Relaxed structures: InOBr

Sheets with different numbers of (001) layers were taken from layered InOBr, stacked as in the bulk. Indices refer to the conventional cell of the ordered crystal (Pmmn). Each sheet stands free in vacuum, and its atoms and in-plane lattice relaxed.

InOBr (Pmmn), relaxed in PBE+D3(BJ) (GPAW):
{"group": "Pmmn", "origin": 2, "cell": {"a": 3.656, "b": 4.084, "c": 8.691}, "sites": [["Br", "2b", 0.25, 0.75, 0.3416], ["In", "2a", 0.25, 0.25, 0.8843], ["O", "2b", 0.25, 0.75, 0.9621]]}

InOBr (Pmmn), relaxed in rev-vdW-DF2 (CP2K):
{"group": "Pmmn", "origin": 2, "cell": {"a": 3.686, "b": 4.111, "c": 8.733}, "sites": [["Br", "2b", 0.25, 0.75, 0.3426], ["In", "2a", 0.25, 0.25, 0.8836], ["O", "2b", 0.25, 0.75, 0.9626]]}

A sheet of InOBr (Pmmn), 1 layer, relaxed in PBE+D3(BJ) (GPAW):
6
Lattice="3.6523 0 0 0 4.0822 0 0 0 18.9451" pbc="T T F"
Br 0 2.041 6.494
In 1.826 2.041 8.464
O 1.826 0 9.144
O 0 2.041 9.801
In 0 0 10.481
Br 1.826 0 12.451

A sheet of InOBr (Pmmn), 1 layer, relaxed in rev-vdW-DF2 (CP2K):
6
Lattice="3.6803 0 0 0 4.11 0 0 0 18.9451" pbc="T T F"
Br 0 2.055 6.477
In 1.84 2.055 8.454
O 1.84 0 9.147
O 0 2.055 9.798
In 0 0 10.491
Br 1.84 0 12.468

A sheet of InOBr (Pmmn), 2 layers, relaxed in PBE+D3(BJ) (GPAW):
12
Lattice="3.6541 0 0 0 4.0823 0 0 0 27.629" pbc="T T F"
Br 0 2.041 6.487
In 1.827 2.041 8.457
O 1.827 0 9.136
O 0 2.041 9.792
In 0 0 10.471
Br 1.827 0 12.435
Br 0 2.041 15.194
In 1.827 2.041 17.158
O 1.827 0 17.837
O 0 2.041 18.493
In 0 0 19.172
Br 1.827 0 21.142

A sheet of InOBr (Pmmn), 2 layers, relaxed in rev-vdW-DF2 (CP2K):
12
Lattice="3.6846 0 0 0 4.1108 0 0 0 27.629" pbc="T T F"
Br 0 2.055 6.475
In 1.842 2.055 8.451
O 1.842 0 9.144
O 0 2.055 9.793
In 0 0 10.484
Br 1.842 0 12.459
Br 0 2.055 15.17
In 1.842 2.055 17.145
O 1.842 0 17.836
O 0 2.055 18.485
In 0 0 19.178
Br 1.842 0 21.154
